Relaxed structures: LiAl

In LiAl, every Al atom was replaced by Zn, Ga or Cd. Each began in the structure of LiAl, and the atoms and the lattice relaxed within its symmetry.

LiAl (Fd-3m), relaxed in PBEsol+D3(BJ) (GPAW):
{"group": "Fd-3m", "origin": 2, "cell": {"a": 6.232}, "sites": [["Al", "8b", 0.125, 0.125, 0.625], ["Li", "8a", 0.125, 0.125, 0.125]]}

LiZn (Fd-3m), relaxed in PBEsol (Quantum ESPRESSO):
{"group": "Fd-3m", "origin": 2, "cell": {"a": 6.039}, "sites": [["Li", "8a", 0.125, 0.125, 0.125], ["Zn", "8b", 0.125, 0.125, 0.625]]}

LiZn (Fd-3m), relaxed in PBEsol+D3(BJ) (GPAW):
{"group": "Fd-3m", "origin": 2, "cell": {"a": 5.94}, "sites": [["Li", "8a", 0.125, 0.125, 0.125], ["Zn", "8b", 0.125, 0.125, 0.625]]}

LiZn (Fd-3m), relaxed in r2SCAN (GPAW):
{"group": "Fd-3m", "origin": 2, "cell": {"a": 6.112}, "sites": [["Li", "8a", 0.125, 0.125, 0.125], ["Zn", "8b", 0.125, 0.125, 0.625]]}

LiGa (Fd-3m), relaxed in PBEsol+D3(BJ) (GPAW):
{"group": "Fd-3m", "origin": 2, "cell": {"a": 6.08}, "sites": [["Ga", "8b", 0.125, 0.125, 0.625], ["Li", "8a", 0.125, 0.125, 0.125]]}

LiCd (Fd-3m), relaxed in PBEsol+D3(BJ) (GPAW):
{"group": "Fd-3m", "origin": 2, "cell": {"a": 6.458}, "sites": [["Cd", "8b", 0.125, 0.125, 0.625], ["Li", "8a", 0.125, 0.125, 0.125]]}

LiGa (Fd-3m), held on the lattice of LiAl, relaxed in PBEsol (Quantum ESPRESSO):
{"group": "Fd-3m", "origin": 2, "cell": {"a": 6.313}, "sites": [["Ga", "8b", 0.125, 0.125, 0.625], ["Li", "8a", 0.125, 0.125, 0.125]]}

LiGa (Fd-3m), held on the lattice of LiAl, relaxed in PBEsol+D3(BJ) (GPAW):
{"group": "Fd-3m", "origin": 2, "cell": {"a": 6.232}, "sites": [["Ga", "8b", 0.125, 0.125, 0.625], ["Li", "8a", 0.125, 0.125, 0.125]]}

LiGa (Fd-3m), held on the lattice of LiAl, relaxed in r2SCAN (GPAW):
{"group": "Fd-3m", "origin": 2, "cell": {"a": 6.356}, "sites": [["Ga", "8b", 0.125, 0.125, 0.625], ["Li", "8a", 0.125, 0.125, 0.125]]}
